Relaxed structures: GeHfO4

The Hf and Ge atoms of GeHfO4 were arranged in different patterns on the sites that they share. All patterns used one cell of 24 atoms with 8 of these sites, and the atoms and the lattice relaxed.

GeHfO4 (P-6m2), relaxed in r2SCAN+rVV10:
{"group": "P-6m2", "cell": {"a": 5.988, "c": 9.689}, "sites": [["Ge", "2h", "1/3", "2/3", 0.1775], ["Hf", "2i", "2/3", "1/3", 0.3004], ["O", "1c", "1/3", "2/3", 0], ["O", "1f", "2/3", "1/3", 0.5], ["O", "6n", 0.0188, 0.5094, 0.2366]]}

GeHfO4 (P63mc), P3m1 order with 100% unlike pairs, relaxed in r2SCAN:
{"group": "P6_3mc", "cell": {"a": 5.981, "c": 9.75}, "sites": [["Ge", "2b", "1/3", "2/3", 0.8124], ["Hf", "2b", "1/3", "2/3", 0.1878], ["O", "2b", "1/3", "2/3", 0.9901], ["O", "6c", 0.018, 0.509, 0.7532]]}

GeHfO4 (P63mc), P3m1 order with 100% unlike pairs, relaxed in PBEsol:
{"group": "P6_3mc", "cell": {"a": 5.987, "c": 9.763}, "sites": [["Ge", "2b", "1/3", "2/3", 0.8125], ["Hf", "2b", "1/3", "2/3", 0.1878], ["O", "2b", "1/3", "2/3", 0.9907], ["O", "6c", 0.017, 0.5085, 0.753]]}

GeHfO4 (P63mc), P3m1 order with 100% unlike pairs, relaxed in r2SCAN+rVV10:
{"group": "P6_3mc", "cell": {"a": 5.976, "c": 9.737}, "sites": [["Ge", "2b", "1/3", "2/3", 0.8124], ["Hf", "2b", "1/3", "2/3", 0.1879], ["O", "2b", "1/3", "2/3", 0.9901], ["O", "6c", 0.018, 0.509, 0.7532]]}

GeHfO4 (P-3m1), P3m1 order with 38% unlike pairs, unstable to distortion according to a learned potential, relaxed in PBEsol:
{"group": "P-3m1", "cell": {"a": 5.919, "c": 19.874}, "sites": [["Ge", "2d", "1/3", "2/3", 0.3023], ["Ge", "2d", "1/3", "2/3", 0.4759], ["Hf", "2d", "1/3", "2/3", 0.7615], ["Hf", "2d", "1/3", "2/3", 0.9576], ["O", "2d", "1/3", "2/3", 0.3892], ["O", "2d", "1/3", "2/3", 0.859], ["O", "3e", 0, 0.5, 0], ["O", "3f", 0, 0.5, 0.5], ["O", "6i", 0.0171, 0.5085, 0.272]]}

GeHfO4 (P-3m1), P3m1 order with 38% unlike pairs, unstable to distortion according to a learned potential, relaxed in r2SCAN+rVV10:
{"group": "P-3m1", "cell": {"a": 5.899, "c": 19.864}, "sites": [["Ge", "2d", "1/3", "2/3", 0.3034], ["Ge", "2d", "1/3", "2/3", 0.4762], ["Hf", "2d", "1/3", "2/3", 0.7607], ["Hf", "2d", "1/3", "2/3", 0.9571], ["O", "2d", "1/3", "2/3", 0.3899], ["O", "2d", "1/3", "2/3", 0.8583], ["O", "3e", 0, 0.5, 0], ["O", "3f", 0, 0.5, 0.5], ["O", "6i", 0.0178, 0.5089, 0.2733]]}

GeHfO4 (P-3m1), P3m1 order with 25% unlike pairs, relaxed in r2SCAN:
{"group": "P-3m1", "cell": {"a": 5.812, "c": 10.186}, "sites": [["Ge", "2d", "1/3", "2/3", 0.5507], ["Hf", "2d", "1/3", "2/3", 0.9124], ["O", "2d", "1/3", "2/3", 0.72], ["O", "3e", 0, 0.5, 0], ["O", "3f", 0, 0.5, 0.5]]}

GeHfO4 (P-3m1), P3m1 order with 25% unlike pairs, relaxed in PBEsol:
{"group": "P-3m1", "cell": {"a": 5.828, "c": 10.178}, "sites": [["Ge", "2d", "1/3", "2/3", 0.949], ["Hf", "2d", "1/3", "2/3", 0.5868], ["O", "2d", "1/3", "2/3", 0.7788], ["O", "3e", 0, 0.5, 0], ["O", "3f", 0, 0.5, 0.5]]}

GeHfO4 (P-3m1), P3m1 order with 25% unlike pairs, relaxed in r2SCAN+rVV10:
{"group": "P-3m1", "cell": {"a": 5.803, "c": 10.182}, "sites": [["Ge", "2d", "1/3", "2/3", 0.9493], ["Hf", "2d", "1/3", "2/3", 0.5878], ["O", "2d", "1/3", "2/3", 0.7801], ["O", "3e", 0, 0.5, 0], ["O", "3f", 0, 0.5, 0.5]]}
